Trigonal SnZn3O4 from first principles

This crystal was built from MgZn3O4 (P3m1; itself made from ZnO by substitution) by replacing Mg by Sn.

PBEsol: plane-wave DFT (Quantum ESPRESSO), gave the structure
MACE-MPA-0: machine-learned potential, relaxed for itself

Computing times, on virtual CPUs of a shared server
Method | k-points | One run
PBEsol (Quantum ESPRESSO) | 12×12×4 | 4.2 min on 8 CPUs
r2SCAN (VASP) | 12×12×4 | not given
MACE-MPA-0 | n/a | under 1 s on 1 CPU
One run is the wall time to compute the 8-atom cell from scratch, at fixed geometry with those k-points, plus any analysis of its bands, orbitals and charges, which differs between methods.

A machine-learned potential finds that this structure, once disturbed, distorts and gains at least 14 meV per atom.

The crystal is trigonal (P3m1). Its primitive cell in extended XYZ format, in Å:
8
Lattice="3.2749 0 0 -1.6375 2.8362 0 0 0 11.3677" pbc="T T T"
O 0 0 5.438
O 1.637 0.945 1.712
O 0 0 10.529
O 1.637 0.945 7.975
Sn 0 0 2.934
Zn 1.637 0.945 11.061
Zn 0 0 8.506
Zn 1.637 0.945 5.962

Zn has 4 O at 1.96 to 2.02 Å; Sn has 4 O at 2.25 to 2.50 Å.

At 0 K, MACE-MPA-0 finds it unstable against strain.

Method | Formation energy (eV/atom) | Volume per atom (Å³)
PBEsol | n/a | 13.20
MACE-MPA-0 | −1.412 | 13.82

It has no band gap in PBEsol.